Relaxed structures: Ba7Sr4Ca

The outermost plane of Ba on both faces of a (10-10) film of Ba7Sr4Ca was replaced by K, Rb or Eu. The film has 24 atoms in its cell. They relaxed, at the in-plane lattice that an earlier step gave it.

A (10-10) film of Ba7Sr4Ca, about 12 Å thick (on the ordered crystal's own axes), relaxed in PBEsol:
24
Lattice="6.7471 0 0 0 16.5282 0 0 0 22.7483" pbc="T T F"
Sr 0 1.51 6.613
Ba 0 13.877 6.62
Sr 0 5.607 6.769
Ba 0 9.666 6.853
Ba 3.374 3.847 8.328
Ba 3.374 16.233 8.384
Ca 3.374 7.845 8.478
Ba 3.374 11.986 8.518
Ba 0 2.83 10.37
Ba 0 7.059 10.493
Sr 0 15.213 10.49
Sr 0 11.177 10.619
Sr 3.374 5.351 12.13
Sr 3.374 1.315 12.259
Ba 3.374 9.469 12.256
Ba 3.374 13.698 12.378
Ba 0 4.543 14.23
Ca 0 8.683 14.27
Ba 0 0.296 14.364
Ba 0 12.681 14.421
Ba 3.374 6.862 15.896
Sr 3.374 10.921 15.979
Ba 3.374 2.652 16.129
Sr 3.374 15.018 16.135

A (10-10) film of Ba7Sr4Ca, about 12 Å thick (on the ordered crystal's own axes), relaxed in r2SCAN:
24
Lattice="6.7471 0 0 0 16.5282 0 0 0 22.7483" pbc="T T F"
Ba 0 14.143 6.147
Sr 0 1.793 6.259
Ba 0 9.899 6.425
Sr 0 5.858 6.48
Ba 3.374 4.109 8.284
Ba 3.374 16.49 8.253
Ca 3.374 8.143 8.394
Ba 3.374 12.263 8.389
Ba 0 2.79 10.278
Sr 0 15.144 10.336
Ba 0 6.987 10.369
Sr 0 11.071 10.43
Sr 3.374 5.457 12.319
Sr 3.374 1.385 12.412
Ba 3.374 9.541 12.38
Ba 3.374 13.738 12.47
Ba 0 4.265 14.359
Ca 0 8.385 14.355
Ba 0 0.038 14.496
Ba 0 12.419 14.464
Ba 3.374 6.63 16.323
Sr 3.374 10.67 16.268
Sr 3.374 14.735 16.489
Ba 3.374 2.385 16.601

A (10-10) film of Ba7Sr4Ca, about 12 Å thick (on the ordered crystal's own axes), with K for the outermost Ba, relaxed in PBEsol:
24
Lattice="6.7471 0 0 0 16.5282 0 0 0 22.6736" pbc="T T F"
K 0 14.098 6.021
K 0 9.935 6.34
Sr 0 1.744 6.547
Sr 0 5.858 6.671
Ba 3.374 4.091 8.418
Ca 3.374 8.102 8.549
Ba 3.374 12.302 8.478
Ba 3.374 16.526 8.47
Sr 0 15.011 10.247
Ba 0 2.757 10.341
Ba 0 6.891 10.433
Sr 0 10.904 10.412
Ba 3.374 9.638 12.24
Sr 3.374 5.624 12.262
Ba 3.374 13.771 12.333
Sr 3.374 1.517 12.427
Ca 0 8.426 14.125
Ba 0 0.003 14.204
Ba 0 4.226 14.195
Ba 0 12.437 14.255
Sr 3.374 10.67 16.003
Sr 3.374 14.784 16.126
K 3.374 6.594 16.333
K 3.374 2.43 16.652

A (10-10) film of Ba7Sr4Ca, about 12 Å thick (on the ordered crystal's own axes), with K for the outermost Ba, relaxed in r2SCAN:
24
Lattice="6.7471 0 0 0 16.5282 0 0 0 22.6736" pbc="T T F"
K 0 14.179 5.732
K 0 10.042 6.115
Sr 0 1.844 6.292
Sr 0 5.99 6.492
Ba 3.374 0.024 8.259
Ba 3.374 4.127 8.286
Ca 3.374 8.171 8.434
Ba 3.374 12.354 8.357
Sr 0 15.09 10.246
Ba 0 2.808 10.269
Ba 0 6.914 10.363
Sr 0 10.932 10.369
Sr 3.374 5.596 12.304
Ba 3.374 9.614 12.311
Sr 3.374 1.438 12.428
Ba 3.374 13.721 12.405
Ca 0 8.357 14.239
Ba 0 4.174 14.316
Ba 0 12.402 14.387
Ba 0 16.505 14.415
Sr 3.374 10.539 16.182
Sr 3.374 14.685 16.381
K 3.374 6.486 16.559
K 3.374 2.349 16.942

A (10-10) film of Ba7Sr4Ca, about 12 Å thick (on the ordered crystal's own axes), with Rb for the outermost Ba, relaxed in PBEsol:
24
Lattice="6.7471 0 0 0 16.5282 0 0 0 22.6736" pbc="T T F"
Rb 0 14.248 5.685
Rb 0 9.994 5.939
Sr 0 1.86 6.627
Sr 0 5.93 6.737
Ba 3.374 12.351 8.393
Ba 3.374 0.065 8.518
Ba 3.374 4.153 8.537
Ca 3.374 8.152 8.547
Sr 0 10.831 10.25
Sr 0 14.961 10.155
Ba 0 2.732 10.43
Ba 0 6.838 10.503
Ba 3.374 9.69 12.171
Ba 3.374 13.796 12.243
Sr 3.374 5.697 12.424
Sr 3.374 1.567 12.519
Ca 0 8.376 14.126
Ba 0 12.375 14.136
Ba 0 16.463 14.155
Ba 0 4.178 14.28
Sr 3.374 10.598 15.937
Sr 3.374 14.668 16.047
Rb 3.374 6.534 16.734
Rb 3.374 2.28 16.989

A (10-10) film of Ba7Sr4Ca, about 12 Å thick (on the ordered crystal's own axes), with Rb for the outermost Ba, relaxed in r2SCAN:
24
Lattice="6.7471 0 0 0 16.5282 0 0 0 22.6736" pbc="T T F"
Rb 0 14.319 5.297
Rb 0 10.092 5.65
Sr 0 1.946 6.399
Sr 0 6.066 6.589
Ba 3.374 12.401 8.228
Ba 3.374 0.069 8.278
Ba 3.374 4.171 8.4
Ca 3.374 8.215 8.411
Sr 0 10.894 10.191
Sr 0 15.081 10.168
Ba 0 2.805 10.384
Ba 0 6.88 10.458
Ba 3.374 9.648 12.216
Ba 3.374 13.723 12.29
Sr 3.374 1.447 12.506
Sr 3.374 5.635 12.482
Ca 0 8.314 14.262
Ba 0 12.358 14.274
Ba 0 4.127 14.445
Ba 0 16.46 14.396
Sr 3.374 10.462 16.085
Sr 3.374 14.582 16.275
Rb 3.374 6.436 17.024
Rb 3.374 2.209 17.376

A (10-10) film of Ba7Sr4Ca, about 12 Å thick (on the ordered crystal's own axes), with Eu for the outermost Ba, spin-polarized, relaxed in PBEsol (doubtful: the cells may differ in a second way, such as a distortion that only some of them made, so their differences needn't come from the stated change):
24
Lattice="6.7471 0 0 0 16.5282 0 0 0 22.6736" pbc="T T F"
Sr 0 1.014 6.914
Sr 0 5.352 6.971
Eu 0 9.391 7.295
Eu 0 13.344 7.283
Ba 3.374 3.248 8.218
Ba 3.374 11.362 8.341
Ba 3.374 15.493 8.289
Ca 3.374 7.327 8.358
Ba 0 3.056 10.487
Ba 0 7.263 10.591
Sr 0 15.449 10.645
Sr 0 11.38 10.748
Sr 3.374 5.148 11.925
Sr 3.374 1.079 12.029
Ba 3.374 9.265 12.083
Ba 3.374 13.473 12.187
Ba 0 5.166 14.333
Ca 0 9.201 14.316
Ba 0 1.035 14.385
Ba 0 13.28 14.456
Eu 3.374 3.184 15.39
Eu 3.374 7.137 15.379
Sr 3.374 11.176 15.703
Sr 3.374 15.514 15.76

A (10-10) film of Ba7Sr4Ca, about 12 Å thick (on the ordered crystal's own axes), with Eu for the outermost Ba, spin-polarized, relaxed in r2SCAN (doubtful: the cells may differ in a second way, such as a distortion that only some of them made, so their differences needn't come from the stated change):
24
Lattice="6.7471 0 0 0 16.5282 0 0 0 22.6736" pbc="T T F"
Sr 0 0.878 6.596
Sr 0 5.3 6.636
Eu 0 9.366 7.02
Eu 0 13.231 7.039
Ba 3.374 3.105 8.002
Ba 3.374 15.376 8.096
Ca 3.374 7.159 8.187
Ba 3.374 11.171 8.154
Ba 0 3.079 10.454
Ba 0 7.258 10.494
Sr 0 15.507 10.579
Sr 0 11.413 10.702
Sr 3.374 5.115 11.971
Sr 3.374 1.021 12.095
Ba 3.374 9.27 12.18
Ba 3.374 13.449 12.219
Ba 0 5.357 14.52
Ca 0 9.369 14.486
Ba 0 1.152 14.577
Ba 0 13.423 14.672
Eu 3.374 3.298 15.635
Eu 3.374 7.162 15.653
Sr 3.374 11.229 16.038
Sr 3.374 15.65 16.078
